Tetragonal MoCo2Pt from first principles

The starting structure is that of Ti2MoAl (Fm-3m), with Ti replaced by Co and Al replaced by Pt.

Method
PBEsol: plane-wave DFT (VASP), gave the structure
PET-OMat-S: machine-learned potential, relaxed for itself
TPSS: meta-GGA DFT (VASP), at the PBEsol geometry

Computing times, on virtual CPUs of a shared Intel Xeon server
Method | k-points | One run
PBEsol (VASP) | 9×9×7 | 5.8 min on 1 CPU
TPSS (VASP) | 9×9×7 | 12 min on 2 CPUs
PET-OMat-S | n/a | under 1 s on 1 CPU
One run is the wall time to compute the 8-atom cell from scratch, at fixed geometry with those k-points, plus any analysis of its bands, orbitals and charges, which differs between methods.

A machine-learned potential finds that this structure, once disturbed, distorts and gains at least 147 meV per atom. The density of states is a broadened average over interpolated bands, and can be 20% or more from the value at the Fermi level itself. Bulk MoCo2Pt was computed with one antiparallel order, which can lower its symmetry. At its relaxed geometry under PBEsol, the parallel order ends about 25 meV per magnetic atom higher, and no other order was tried. The k-mesh alone can make changes of about 3% in the density of states, so its trend here is hardly resolved.

Properties
Property | PBEsol | PET-OMat-S | TPSS
Formation energy (eV/atom) | 0.001 | 0.028 | n/a
Volume per atom (Å³) | 12.60 | 13.06 | n/a
Density of states within 0.4 eV of E_F (states/eV per atom) | 1.19 | n/a | 1.01

It has no band gap in PBEsol, and the states at the Fermi level are mainly Co d.

Stability
At 0 K, PET-OMat-S finds it unstable, with imaginary vibration at the zone centre (down to 152i cm⁻¹).

Structure
The crystal is tetragonal (I4/mmm). Its 8-atom cell in JSON:
{"lattice_angstrom": [[0.0, 2.9962, 2.9962], [0.0, -2.9962, 2.9962], [5.6122, 0.0, 0.0]], "species": ["Co", "Co", "Co", "Co", "Mo", "Mo", "Pt", "Pt"], "fractional": [[0.5, 0.0, 0.25], [0.5, 0.0, 0.75], [0.0, 0.5, 0.75], [0.0, 0.5, 0.25], [0.0, 0.0, 0.0], [0.5, 0.5, 0.5], [0.0, 0.0, 0.5], [0.5, 0.5, 0.0]]}